Relaxed structures: AsI3

Sheets with different numbers of (0001) layers were taken from layered AsI3, stacked as in the bulk. Each sheet stands free in vacuum, and its atoms and in-plane lattice relaxed.

A sheet of AsI3 (P-31m), 1 layer, relaxed in PBE+D3(BJ) (GPAW):
8
Lattice="7.1036 0 0 -3.5518 6.1519 0 0 0 16.3406" pbc="T T F"
I 4.653 0 6.489
I 1.225 2.123 6.489
I -2.326 4.029 6.489
As 3.552 2.051 8.17
As 0 4.101 8.17
I 2.451 0 9.852
I -1.225 2.123 9.852
I 2.326 4.029 9.852

A sheet of AsI3 (P-31m), 2 layers, relaxed in PBE+D3(BJ) (GPAW):
16
Lattice="7.0849 0 0 -3.5425 6.1357 0 0 0 23.1293" pbc="T T F"
I 4.636 0 6.467
I 1.225 2.121 6.467
I -2.318 4.015 6.467
As 3.542 2.045 8.156
As 0 4.09 8.156
I 2.41 0 9.824
I -1.205 2.087 9.824
I 2.338 4.049 9.824
I 4.675 0 13.306
I 1.205 2.087 13.306
I -2.338 4.049 13.306
As 3.542 2.045 14.974
As 0 4.09 14.974
I 2.449 0 16.662
I -1.225 2.121 16.662
I 2.318 4.015 16.662

A sheet of AsI3 (P-31m), 3 layers, relaxed in PBE+D3(BJ) (GPAW):
24
Lattice="7.0775 0 0 -3.5387 6.1293 0 0 0 29.918" pbc="T T F"
I 4.633 0 6.441
I 1.222 2.117 6.441
I -2.316 4.012 6.441
As 3.539 2.043 8.13
As 0 4.086 8.13
I 2.405 0 9.799
I -1.203 2.083 9.799
I 2.336 4.046 9.799
I 4.662 0 13.285
I 1.208 2.092 13.285
I -2.331 4.037 13.285
As 3.539 2.043 14.959
As 0 4.086 14.959
I 2.415 0 16.633
I -1.208 2.092 16.633
I 2.331 4.037 16.633
I 4.672 0 20.119
I 1.203 2.083 20.119
I -2.336 4.046 20.119
As 3.539 2.043 21.788
As 0 4.086 21.788
I 2.445 0 23.478
I -1.222 2.117 23.478
I 2.316 4.012 23.478

A sheet of AsI3 (P-31m), 4 layers, relaxed in PBE+D3(BJ) (GPAW):
32
Lattice="7.0739 0 0 -3.537 6.1262 0 0 0 36.7068" pbc="T T F"
I 4.631 0 6.415
I 1.221 2.115 6.415
I -2.316 4.011 6.415
As 3.537 2.042 8.105
As 0 4.084 8.105
I 2.403 0 9.775
I -1.202 2.081 9.775
I 2.335 4.045 9.775
I 4.66 0 13.26
I 1.207 2.091 13.26
I -2.33 4.036 13.26
As 3.537 2.042 14.935
As 0 4.084 14.935
I 2.413 0 16.61
I -1.207 2.09 16.61
I 2.33 4.036 16.61
I 4.661 0 20.097
I 1.207 2.09 20.097
I -2.33 4.036 20.097
As 3.537 2.042 21.772
As 0 4.084 21.772
I 2.414 0 23.446
I -1.207 2.091 23.446
I 2.33 4.036 23.446
I 4.671 0 26.932
I 1.202 2.081 26.932
I -2.335 4.045 26.932
As 3.537 2.042 28.602
As 0 4.084 28.602
I 2.443 0 30.292
I -1.221 2.115 30.292
I 2.316 4.011 30.292
